Crystal record: Co2Ni2PtAl5 (P2/m)

This crystal was modelled from Co2Ni2CuAl5 (P2/m; itself made from NiAl by substitution) by replacing Cu by Pt.

How was it computed?
We optimised the atoms and lattice with plane-wave r2SCAN in VASP, keeping the symmetry. For comparison we relaxed it with the machine-learned potential SevenNet-l3i5.

Computing times, on virtual CPUs of a shared Intel Xeon server
Method | k-points | One run
r2SCAN (VASP) | 5×11×5 | not given
r2SCAN (GPAW) | 5×11×5 | 5.1 min on 8 CPUs
r2SCAN+rVV10 (VASP) | 5×11×5 | not given
SevenNet-l3i5 | n/a | 1.1 s on 1 CPU
One run is the wall time to compute the 10-atom cell from scratch, at fixed geometry with those k-points, plus any analysis of its bands, orbitals and charges, which differs between methods.

The properties listed below are for a state with no moment on Co or Ni. The density of states is a broadened average over interpolated bands, and can be 20% or more from the value at the Fermi level itself.

Where are the atoms?
The crystal is monoclinic, P2/m (No. 10), with a = 6.489 Å, b = 2.855 Å, c = 6.520 Å, β = 90.3°. Its sites are Al 2n (0.102, 1/2, 0.320), 2n (0.683, 1/2, 0.105), 1h (1/2, 1/2, 1/2); Co 2m (0.201, 0, 0.609); Ni 2m (0.393, 0, 0.209); Pt 1a (0, 0, 0).

What is known of its stability?
At 0 K, SevenNet-l3i5 finds no imaginary vibration in a supercell of 20 atoms.

What does the calculation predict?
Property | Method and value
Formation energy (eV/atom) | r2SCAN gives −0.686, SevenNet-l3i5 gives −0.721
Volume per atom (Å³) | r2SCAN gives 12.08, SevenNet-l3i5 gives 12.46
Bulk modulus (GPa) | SevenNet-l3i5 gives 173
Density of states at E_F (states/eV per atom) | r2SCAN gives 0.52

It has no band gap in r2SCAN, and the states at the Fermi level are mainly Co d and Ni d. The force field EAM has no result, as it relaxes the crystal to another structure.